Crystal record: Li2RuBr6 (P-31m)

The starting structure is a calculated one, made by putting other elements into a structure from the Materials Project or the Crystallography Open Database and relaxing it with the learned potential PET-OMat.

How was it computed?
r2SCAN+D3(BJ): meta-GGA DFT (our DFT code), gave the structure
rVV10: plane-wave DFT (our DFT code), relaxed for itself
SCAN+rVV10: meta-GGA DFT (VASP), at the r2SCAN+D3(BJ) geometry

Computing times, on virtual CPUs of a shared Intel Xeon server
Method | k-points | One run
r2SCAN+D3(BJ) (our DFT code) | 6×6×6 | 2.1 min on 1 CPU
r2SCAN+D3(BJ) (VASP) | 6×6×6 | not given
rVV10 (our DFT code) | 6×6×6 | 90 s on 1 CPU
SCAN+rVV10 (VASP) | 6×6×6 | not given
r2SCAN+D3(BJ)-ATM (our DFT code) | 6×6×6 | 86 s on 1 CPU
OFR2 (VASP) | 6×6×6 | not given
HSE06+D3(BJ) (our DFT code) | 6×6×6 | 77 s on 8 CPUs
PBEsol+DMFT (w2dynamics) | 6×6×6 | not given
One run is the wall time to compute the 9-atom cell from scratch, at fixed geometry with those k-points, plus any analysis of its bands, orbitals and charges, which differs between methods. DMFT's k-points and times are for primitive cells, which can have fewer atoms, and one run covers its bands and all the iterations of its loop.

r2SCAN+D3(BJ) often misses the gap of magnetic compounds like this one. The formation energy's elemental references include the Br2 molecule. SCAN+rVV10 is the meta-GGA SCAN with nonlocal correlation for dispersion forces. Bulk Li2RuBr6 was computed with parallel spins. At its relaxed geometry under rVV10, the lower of two antiparallel starts ends within 15 meV per magnetic atom, so the true order is left open. A review of the runs doubts the band gap from r2SCAN+D3(BJ) (our DFT code) and r2SCAN+D3(BJ)-ATM (our DFT code), as the run may have ended in a false, metastable or unconverged electronic or spin state.

Where are the atoms?
data_Li2RuBr6
_symmetry_space_group_name_H-M 'P-31m'
_symmetry_Int_Tables_number 162
_cell_length_a 6.497
_cell_length_b 6.497
_cell_length_c 6.129
_cell_angle_alpha 90
_cell_angle_beta 90
_cell_angle_gamma 120
loop_
_atom_site_label
_atom_site_fract_x
_atom_site_fract_y
_atom_site_fract_z
Li1 0.3333 0.6667 0
Br1 0 0.3128 0.2362
Ru1 0 0 0

What does the calculation predict?
Property | Method and value
Formation energy (eV/atom) | r2SCAN+D3(BJ) gives −1.163, rVV10 gives −1.118
Spin moment per atom (μB) | r2SCAN+D3(BJ) gives 0.22, rVV10 gives 0.22, SCAN+rVV10 gives 0.22
Volume per atom (Å³) | r2SCAN+D3(BJ) gives 24.89, rVV10 gives 24.92
Bulk modulus (GPa) | rVV10 gives 20

It has no band gap in r2SCAN+D3(BJ), and the states at the Fermi level are mainly Ru d and Br p. Dynamical mean-field theory (PBEsol+DMFT in w2dynamics; U = 4.8 eV and J = 0.62 eV on Ru d; a static U of 3 eV on Br p) describes the paramagnet at 600 K. Such results depend on U and J, and a gap is typically 0.6 eV off. The paramagnet is an insulator, whose states are 64% Ru d just below the gap and 77% just above. It has a gap of about 0.3 eV and unscreened d moments of up to 1.7 μB.

What is known of its stability?
At 0 K, rVV10 finds no imaginary vibration at the zone centre.